Relaxed structures: GaAl3N4

Biaxial strain was applied to GaAl3N4 in the (001) plane. Positive strain is tensile. Indices refer to the conventional cell of the ordered crystal (Cm). On the hexagonal axes of the simpler crystal in which Al and Ga aren't told apart, (001) is of the type {10-11}. The atoms and the rest of the lattice relaxed, so that the only stress is the imposed one.

GaAl3N4 (Cm), -0.75% biaxial strain in the (001) plane, relaxed in PBEsol (VASP):
{"group": "Cm", "cell": {"a": 11.363, "b": 3.107, "c": 5.429, "beta": 117.91}, "sites": [["Al", "2a", 0.0017, 0.5, 0.8346], ["Al", "2a", 0.2503, 0, 0.9169], ["Al", "2a", 0.4991, 0.5, 0.3337], ["Ga", "2a", 0.2493, 0.5, 0.4168], ["N", "2a", 0.0555, 0.5, 0.2216], ["N", "2a", 0.0607, 0, 0.7252], ["N", "2a", 0.3102, 0.5, 0.1383], ["N", "2a", 0.3133, 0, 0.6529]]}

GaAl3N4 (Cm), -0.75% biaxial strain in the (001) plane, relaxed in LDA (CP2K):
{"group": "Cm", "cell": {"a": 11.279, "b": 3.079, "c": 5.379, "beta": 117.84}, "sites": [["Al", "2a", 0.0017, 0.5, 0.8346], ["Al", "2a", 0.2502, 0, 0.9167], ["Al", "2a", 0.4986, 0.5, 0.3332], ["Ga", "2a", 0.249, 0.5, 0.4168], ["N", "2a", 0.0551, 0.5, 0.2214], ["N", "2a", 0.0609, 0, 0.7253], ["N", "2a", 0.3103, 0.5, 0.1375], ["N", "2a", 0.3141, 0, 0.6546]]}

GaAl3N4 (Cm), -1.5% biaxial strain in the (001) plane, relaxed in LDA (CP2K):
{"group": "Cm", "cell": {"a": 11.194, "b": 3.055, "c": 5.39, "beta": 117.51}, "sites": [["Al", "2a", 0.0014, 0, 0.6663], ["Al", "2a", 0.2497, 0.5, 0.0831], ["Al", "2a", 0.4981, 0, 0.1648], ["Ga", "2a", 0.2509, 0, 0.5829], ["N", "2a", 0.1859, 0.5, 0.3448], ["N", "2a", 0.1898, 0, 0.862], ["N", "2a", 0.4391, 0.5, 0.2762], ["N", "2a", 0.445, 0, 0.78]]}

GaAl3N4 (Cm), -2.25% biaxial strain in the (001) plane, relaxed in PBEsol (VASP):
{"group": "Cm", "cell": {"a": 11.191, "b": 3.06, "c": 5.453, "beta": 117.24}, "sites": [["Al", "2a", 0.002, 0.5, 0.836], ["Al", "2a", 0.2505, 0, 0.9173], ["Al", "2a", 0.4991, 0.5, 0.335], ["Ga", "2a", 0.2494, 0.5, 0.4174], ["N", "2a", 0.0553, 0.5, 0.2189], ["N", "2a", 0.0606, 0, 0.7223], ["N", "2a", 0.3098, 0.5, 0.1393], ["N", "2a", 0.3133, 0, 0.6538]]}

GaAl3N4 (Cm), -2.25% biaxial strain in the (001) plane, relaxed in LDA (CP2K):
{"group": "Cm", "cell": {"a": 11.109, "b": 3.032, "c": 5.4, "beta": 117.18}, "sites": [["Al", "2a", 0.0021, 0.5, 0.8359], ["Al", "2a", 0.2504, 0, 0.9171], ["Al", "2a", 0.4985, 0.5, 0.3343], ["Ga", "2a", 0.2491, 0.5, 0.4175], ["N", "2a", 0.0549, 0.5, 0.2187], ["N", "2a", 0.0609, 0, 0.7224], ["N", "2a", 0.31, 0.5, 0.1384], ["N", "2a", 0.3141, 0, 0.6557]]}

GaAl3N4 (Cm), -2.25% biaxial strain in the (001) plane, other dimensions held, relaxed in PBEsol (VASP):
{"group": "Cm", "cell": {"a": 11.191, "b": 3.06, "c": 5.39, "beta": 117.7}, "sites": [["Al", "2a", 0.002, 0.5, 0.8353], ["Al", "2a", 0.2505, 0, 0.9171], ["Al", "2a", 0.4991, 0.5, 0.3344], ["Ga", "2a", 0.2493, 0.5, 0.417], ["N", "2a", 0.0553, 0.5, 0.2203], ["N", "2a", 0.0607, 0, 0.7238], ["N", "2a", 0.3099, 0.5, 0.1387], ["N", "2a", 0.3133, 0, 0.6534]]}

GaAl3N4 (Cm), -2.25% biaxial strain in the (001) plane, other dimensions held, relaxed in LDA (CP2K):
{"group": "Cm", "cell": {"a": 11.109, "b": 3.032, "c": 5.341, "beta": 117.63}, "sites": [["Al", "2a", 0.0021, 0.5, 0.8353], ["Al", "2a", 0.2504, 0, 0.9169], ["Al", "2a", 0.4986, 0.5, 0.3338], ["Ga", "2a", 0.249, 0.5, 0.417], ["N", "2a", 0.0548, 0.5, 0.22], ["N", "2a", 0.0609, 0, 0.724], ["N", "2a", 0.3101, 0.5, 0.1378], ["N", "2a", 0.3142, 0, 0.6553]]}
